Computed properties of V3Fe3Ga2N2 (P-4m2)

This crystal was derived from V3Mn3Ga2N2 (P-4m2; itself made from Cr3GaN by substitution) by replacing Mn by Fe.

How was it computed?
PBE: plane-wave DFT, gave the structure
PET-OMat-S: machine-learned potential, relaxed for itself

Computing times, on virtual CPUs of a shared Intel Xeon (Granite Rapids) server
Method | k-points | One run
PBE | 8×8×4 | 76 s on 6 CPUs
PET-OMat-S | n/a | under 1 s on 1 CPU
One run is the wall time to compute the 10-atom cell from scratch, at fixed geometry with those k-points, plus any analysis of its bands, orbitals and charges, which differs between methods.

Bulk V3Fe3Ga2N2 was computed with parallel spins. At its relaxed geometry under PBE, the lower of two antiparallel starts ends within 15 meV per magnetic atom, so the true order is left open.

What does the calculation predict?
Formation energy (eV/atom): PBE gives −0.423, PET-OMat-S gives −0.443
Spin moment per atom (μB): PBE gives 0.34
Volume per atom (Å³): PBE gives 11.43, PET-OMat-S gives 11.53
Bulk modulus (GPa): PET-OMat-S gives 151

It has no band gap in PBE, and the states at the Fermi level are mainly V d and Fe d. r2SCAN in a DFT program has no result, as it didn't converge within the allowed steps. The hybrid HSE06 in a DFT program has no result, as its electronic state failed the program's own checks.

What is known of its stability?
At 0 K, PET-OMat-S finds no imaginary vibration in a supercell of 40 atoms.

Where are the atoms?
data_V3Fe3Ga2N2
_symmetry_space_group_name_H-M 'P-4m2'
_symmetry_Int_Tables_number 115
_cell_length_a 3.858
_cell_length_b 3.858
_cell_length_c 7.684
_cell_angle_alpha 90
_cell_angle_beta 90
_cell_angle_gamma 90
loop_
_atom_site_label
_atom_site_fract_x
_atom_site_fract_y
_atom_site_fract_z
N1 0.5 0.5 0.2543
V1 0.5 0.5 0
V2 0 0.5 0.2636
Fe1 0.5 0 0.2594
Fe2 0.5 0.5 0.5
Ga1 0 0 0
Ga2 0 0 0.5